Relaxed structures: AuInCr4S8

In AuInCr4S8, the spins of the Cr atoms were started parallel, alternating in sign from one plane of Cr to the next, or absent. The atoms, the lattice and the sizes of the moments relaxed in each state.

AuInCr4S8 (started in F-43m), spins alternating (001) planes, relaxed in PBEsol:
{"group": "Imm2", "cell": {"a": 7.124, "b": 7.127, "c": 10.013}, "sites": [["Au", "2a", 0, 0, 0.2497], ["Cr", "4c", 0.2407, 0.5, 0.1187], ["Cr", "4d", 0, 0.2594, 0.8813], ["In", "2b", 0, 0.5, 0.5], ["S", "4c", 0.2174, 0, 0.8596], ["S", "4c", 0.223, 0.5, 0.8857], ["S", "4d", 0, 0.2175, 0.6405], ["S", "4d", 0, 0.2771, 0.1143]]}

AuInCr4S8 (F-43m), no spin, relaxed in PBEsol:
{"group": "F-43m", "cell": {"a": 9.827}, "sites": [["Au", "4d", 0.25, 0.25, 0.75], ["Cr", "16e", 0.1028, 0.1028, 0.1028], ["In", "4b", 0, 0, 0.5], ["S", "16e", 0.1173, 0.1173, 0.8827], ["S", "16e", 0.1442, 0.1442, 0.3558]]}
